Relaxed structures: TaNbAsP

The amount of Sn in TaNbAsP was varied, by putting it in place of one As atom in cells of 36 and 20 atoms. In each cell the atoms and the lattice relaxed.

Sn substituting for As in TaNbAsP (Imm2), 11.1% Sn, relaxed in PBEsol (VASP):
{"group": "Imm2", "cell": {"a": 10.064, "b": 10.294, "c": 11.447}, "sites": [["As", "4c", 0.1691, 0, 0.0853], ["As", "4d", 0, 0.1664, 0.5838], ["As", "8e", 0.1645, 0.3347, 0.0827], ["Nb", "2b", 0, 0.5, 0.1704], ["Nb", "4c", 0.1669, 0, 0.6703], ["Nb", "4d", 0, 0.1659, 0.1703], ["Nb", "8e", 0.1717, 0.3259, 0.6728], ["P", "2a", 0, 0, 0.8348], ["P", "4c", 0.165, 0.5, 0.335], ["P", "4d", 0, 0.3316, 0.8328], ["P", "8e", 0.1667, 0.1649, 0.3353], ["Sn", "2b", 0, 0.5, 0.585], ["Ta", "2a", 0, 0, 0.4131], ["Ta", "4c", 0.165, 0.5, 0.9109], ["Ta", "4d", 0, 0.3278, 0.4068], ["Ta", "8e", 0.1674, 0.1658, 0.9124]]}

Sn substituting for As in TaNbAsP (Imm2), 20% Sn, relaxed in PBEsol (VASP):
20
Lattice="-3.4597 -6.701 0 6.9207 -3.3512 0 -1.7305 5.0261 5.7347" pbc="T T T"
Nb 1.731 -8.377 0.036
Nb -1.804 -5.083 0.069
Nb 1.816 -5.071 0.066
Nb 5.105 -4.981 0.066
Nb 1.805 -1.619 0.069
P 1.735 -6.723 1.943
P 1.715 -3.366 1.902
P -1.715 -3.335 1.902
P 5.186 -3.329 1.943
P 1.73 0 1.948
Ta -0.001 -5.03 2.816
Ta 3.461 -5.026 2.826
Ta 0.001 -1.671 2.816
Ta 3.413 -1.684 2.756
Ta 0.047 1.683 2.756
As 1.712 -5.075 4.792
As 1.746 -1.703 4.764
As -1.712 -1.626 4.792
Sn -1.73 1.675 4.803
As 1.714 1.703 4.764
